Relaxed structures: SbSI

The amount of Te in SbSI was varied, by putting it in place of one I atom in cells of 24 and 12 atoms. In each cell the atoms and the lattice relaxed.

Te substituting for I in SbSI (Pnma), 12.5% Te, spin-polarized, relaxed in PBE+D3(BJ) (VASP):
24
Lattice="0 -8.1133 0 8.43 0 -0.0265 -0.0317 4.0567 9.9966" pbc="T T T"
S 7.064 -5.071 0.457
S 7.072 -1.014 0.489
Sb 0.964 -5.071 1.208
Sb 1.037 -1.014 1.231
I 4.143 -7.113 1.68
I 4.143 -3.029 1.68
I 8.368 -3.06 3.352
I 8.368 1.032 3.352
Sb 5.293 -5.071 3.713
Sb 5.302 -1.014 3.739
S 2.896 -5.071 4.464
S 2.903 -1.014 4.48
S 5.552 -3.063 5.481
S 5.552 1.035 5.481
Sb 3.139 -3.052 6.205
Sb 3.139 1.024 6.205
I 0.054 -1.014 6.723
Te 0.177 -5.071 6.82
I 4.219 -1.014 8.289
I 4.264 3.043 8.302
Sb 7.299 -3.113 8.666
Sb 7.299 1.084 8.666
S 1.266 -3.086 9.48
S 1.266 1.058 9.48

Te substituting for I in SbSI (Pnma), 25% Te, relaxed in PBE+D3(BJ) (VASP):
12
Lattice="0 -3.9598 0 -8.4158 0 -0.0113 -0.0137 0 -10.0923" pbc="T T T"
S -1.36 -0.99 -9.622
Sb -7.415 -0.99 -8.907
I -4.322 -2.97 -8.349
I -0.128 -2.97 -6.714
Sb -3.158 -0.99 -6.256
S -5.568 -0.99 -5.505
S -2.888 -2.97 -4.494
Sb -5.325 -2.97 -3.731
Te -8.307 -0.99 -3.375
I -4.085 -0.99 -1.672
Sb -0.979 -2.97 -1.436
S -7.043 -2.97 -0.562
